Relaxed structures: Y3Co2Al9

One point defect at a time was put into Y3Co2Al9: Al vacancy (10-fold site); C interstitial. The perfect cell has 28 atoms. Its lattice was held, and the atoms relaxed.

Y3Co2Al9 (Immm), relaxed in r2SCAN:
{"group": "Immm", "cell": {"a": 4.254, "b": 9.621, "c": 12.096}, "sites": [["Al", "2d", 0, 0.5, 0], ["Al", "8l", 0, 0.2834, 0.1239], ["Al", "8l", 0, 0.3589, 0.3515], ["Co", "4h", 0, 0.1793, 0.5], ["Y", "2a", 0, 0, 0], ["Y", "4i", 0, 0, 0.3008]]}

Y3Co2Al9 (Immm), relaxed in PBEsol:
{"group": "Immm", "cell": {"a": 4.235, "b": 9.587, "c": 12.008}, "sites": [["Al", "2d", 0, 0.5, 0], ["Al", "8l", 0, 0.2838, 0.1251], ["Al", "8l", 0, 0.3598, 0.3522], ["Co", "4h", 0, 0.1779, 0.5], ["Y", "2a", 0, 0, 0], ["Y", "4i", 0, 0, 0.3008]]}

Y3Co2Al9 (Immm), relaxed in r2SCAN+rVV10+SOC:
{"group": "Immm", "cell": {"a": 4.246, "b": 9.602, "c": 12.068}, "sites": [["Al", "2d", 0, 0.5, 0], ["Al", "8l", 0, 0.2835, 0.1242], ["Al", "8l", 0, 0.359, 0.3516], ["Co", "4h", 0, 0.1789, 0.5], ["Y", "2a", 0, 0, 0], ["Y", "4i", 0, 0, 0.3007]]}

A neutral Al vacancy (10-fold site) in Y3Co2Al9 (Immm), 28-atom cell, relaxed in r2SCAN:
27
Lattice="-2.1268 4.8107 6.048 -2.1268 -4.8107 6.048 8.5073 0 0" pbc="T T T"
Al 6.354 -1.298 1.745
Al 2.152 -1.32 1.768
Y 0.005 0.03 3.595
Y 4.25 -0.025 3.649
Al 2.123 -2.101 4.441
Al 4.222 3.425 4.402
Al 6.383 -2.068 4.479
Al 6.369 2.087 4.523
Al 2.136 1.966 4.66
Co -0.081 -1.634 5.969
Co 4.341 -1.623 5.973
Al -2.118 -0.007 6.042
Co -0.025 1.687 6.05
Y -2.105 -4.775 6.06
Co 4.276 1.645 6.088
Al 2.124 -0.332 6.245
Al 2.134 1.989 7.502
Al -2.125 -2.118 7.555
Al -2.135 2.106 7.558
Al 0.228 -3.206 7.842
Al 4.034 -3.24 7.789
Y -0.038 0.002 8.471
Y 4.286 -0.036 8.478
Al -2.096 -1.395 10.301
Al 2.137 1.335 10.322
Al -2.14 1.352 10.303
Y -0.027 0.014 12.069

A neutral Al vacancy (10-fold site) in Y3Co2Al9 (Immm), 28-atom cell, relaxed in PBEsol:
27
Lattice="-2.1177 4.7937 6.0038 -2.1177 -4.7937 6.0038 8.4709 0 0" pbc="T T T"
Al 2.149 -1.277 1.733
Al 6.319 -1.275 1.734
Y 0.003 0.032 3.57
Y 4.232 -0.027 3.632
Al 4.189 3.382 4.251
Al 2.113 -2.085 4.392
Al 6.356 -2.057 4.437
Al 6.344 2.082 4.495
Al 2.125 1.915 4.655
Co -0.082 -1.608 5.921
Co 4.324 -1.613 5.923
Y 6.349 -4.765 6.006
Al -2.111 -0.003 6.012
Co -0.033 1.67 6.007
Co 4.267 1.656 6.035
Al 2.117 -0.426 6.296
Al 2.124 1.971 7.449
Al -2.113 -2.126 7.509
Al -2.125 2.114 7.52
Al 3.947 -3.185 7.736
Al 0.302 -3.153 7.779
Y -0.056 0.023 8.412
Y 4.287 -0.021 8.421
Al -2.078 -1.39 10.233
Al 2.127 1.321 10.235
Al -2.13 1.336 10.256
Y -0.003 -0.008 11.962

A neutral Al vacancy (10-fold site) in Y3Co2Al9 (Immm), 28-atom cell, relaxed in r2SCAN+rVV10+SOC:
27
Lattice="-2.1231 4.8008 6.0342 -2.1231 -4.8008 6.0342 8.4924 0 0" pbc="T T T"
Al 6.342 -1.293 1.742
Al 2.148 -1.312 1.76
Y 0.005 0.031 3.586
Y 4.242 -0.026 3.642
Al 2.119 -2.095 4.429
Al 4.213 3.412 4.369
Al 6.372 -2.063 4.467
Al 6.358 2.083 4.515
Al 2.132 1.957 4.652
Y -2.106 -4.766 6.045
Co -0.08 -1.626 5.956
Co 4.333 -1.618 5.959
Al -2.114 -0.008 6.031
Co -0.025 1.677 6.037
Co 4.269 1.642 6.073
Al 2.121 -0.338 6.239
Al -2.121 -2.117 7.541
Al 2.13 1.986 7.488
Al -2.131 2.103 7.545
Al 0.239 -3.195 7.823
Al 4.015 -3.226 7.774
Y -0.039 0.002 8.452
Y 4.28 -0.034 8.459
Al -2.092 -1.393 10.28
Al -2.136 1.348 10.285
Al 2.133 1.332 10.296
Y -0.022 0.011 12.04

A neutral C interstitial in Y3Co2Al9 (Immm), 28-atom cell, relaxed in r2SCAN:
{"group": "C2/m", "cell": {"a": 12.822, "b": 9.621, "c": 8.507, "beta": 109.37}, "sites": [["Al", "4i", 0.0007, 0, 0.826], ["Al", "8j", 0.1196, 0.2148, 0.3076], ["Al", "8j", 0.1203, 0.2159, 0.8125], ["Al", "8j", 0.1497, 0.3582, 0.574], ["Al", "8j", 0.1528, 0.3615, 0.0775], ["C", "2c", 0, 0, 0.5], ["Co", "4g", 0, 0.2036, 0], ["Co", "4h", 0, 0.1821, 0.5], ["Y", "4i", 0.0004, 0.5, 0.2484], ["Y", "4i", 0.2003, 0, 0.5985], ["Y", "4i", 0.2083, 0, 0.1062]]}

A neutral C interstitial in Y3Co2Al9 (Immm), 28-atom cell, relaxed in PBEsol:
{"group": "C2/m", "cell": {"a": 12.733, "b": 9.587, "c": 8.471, "beta": 109.43}, "sites": [["Al", "4i", 0.0007, 0, 0.8226], ["Al", "8j", 0.1207, 0.2147, 0.3085], ["Al", "8j", 0.1214, 0.2159, 0.8127], ["Al", "8j", 0.1496, 0.3596, 0.5739], ["Al", "8j", 0.1524, 0.3623, 0.0773], ["C", "2c", 0, 0, 0.5], ["Co", "4g", 0, 0.2025, 0], ["Co", "4h", 0, 0.1833, 0.5], ["Y", "4i", 0.0004, 0.5, 0.2486], ["Y", "4i", 0.2, 0, 0.5987], ["Y", "4i", 0.2076, 0, 0.1056]]}

A neutral C interstitial in Y3Co2Al9 (Immm), 28-atom cell, relaxed in r2SCAN+rVV10+SOC:
{"group": "C2/m", "cell": {"a": 12.794, "b": 9.602, "c": 8.492, "beta": 109.38}, "sites": [["Al", "4i", 0.0006, 0.5, 0.3235], ["Al", "8j", 0.1199, 0.285, 0.8078], ["Al", "8j", 0.1207, 0.2839, 0.3126], ["Al", "8j", 0.1498, 0.1415, 0.0741], ["Al", "8j", 0.1528, 0.1384, 0.5774], ["C", "2b", 0, 0.5, 0], ["Co", "4g", 0, 0.3175, 0], ["Co", "4h", 0, 0.2968, 0.5], ["Y", "4i", 0.0004, 0, 0.7485], ["Y", "4i", 0.2004, 0.5, 0.0987], ["Y", "4i", 0.2077, 0.5, 0.6057]]}
